Relaxed structures: Ba2TiSnO6

Biaxial strain was applied to Ba2TiSnO6 in the (110) plane. Positive strain is tensile. The atoms and the rest of the lattice relaxed, so that the only stress is the imposed one.

Ba2TiSnO6 (P4/mmm), -0.75% biaxial strain in the (110) plane, relaxed in PBEsol (VASP):
{"group": "Cmmm", "cell": {"a": 5.709, "b": 5.779, "c": 8.037}, "sites": [["Ba", "4l", 0, 0.5, 0.2575], ["O", "4e", 0.25, 0.25, 0], ["O", "4f", 0.25, 0.25, 0.5], ["O", "4k", 0, 0, 0.2594], ["Sn", "2a", 0, 0, 0], ["Ti", "2d", 0, 0, 0.5]]}

Ba2TiSnO6 (P4/mmm), -1.5% biaxial strain in the (110) plane, relaxed in PBEsol (VASP):
{"group": "Cmmm", "cell": {"a": 5.666, "b": 5.806, "c": 7.976}, "sites": [["Ba", "4l", 0, 0.5, 0.2573], ["O", "4e", 0.25, 0.25, 0], ["O", "4f", 0.25, 0.25, 0.5], ["O", "4k", 0, 0, 0.2592], ["Sn", "2a", 0, 0, 0], ["Ti", "2d", 0, 0, 0.5]]}

Ba2TiSnO6 (P4/mmm), -2.25% biaxial strain in the (110) plane, relaxed in PBEsol (VASP):
{"group": "Cmmm", "cell": {"a": 5.623, "b": 5.834, "c": 7.915}, "sites": [["Ba", "4l", 0, 0.5, 0.2571], ["O", "4e", 0.25, 0.25, 0], ["O", "4f", 0.25, 0.25, 0.5], ["O", "4k", 0, 0, 0.259], ["Sn", "2a", 0, 0, 0], ["Ti", "2d", 0, 0, 0.5]]}

Ba2TiSnO6 (P4/mmm), -2.25% biaxial strain in the (110) plane, other dimensions held, relaxed in PBEsol (VASP):
{"group": "Cmmm", "cell": {"a": 5.623, "b": 5.752, "c": 7.915}, "sites": [["Ba", "4l", 0, 0.5, 0.257], ["O", "4e", 0.25, 0.25, 0], ["O", "4f", 0.25, 0.25, 0.5], ["O", "4k", 0, 0, 0.259], ["Sn", "2a", 0, 0, 0], ["Ti", "2d", 0, 0, 0.5]]}
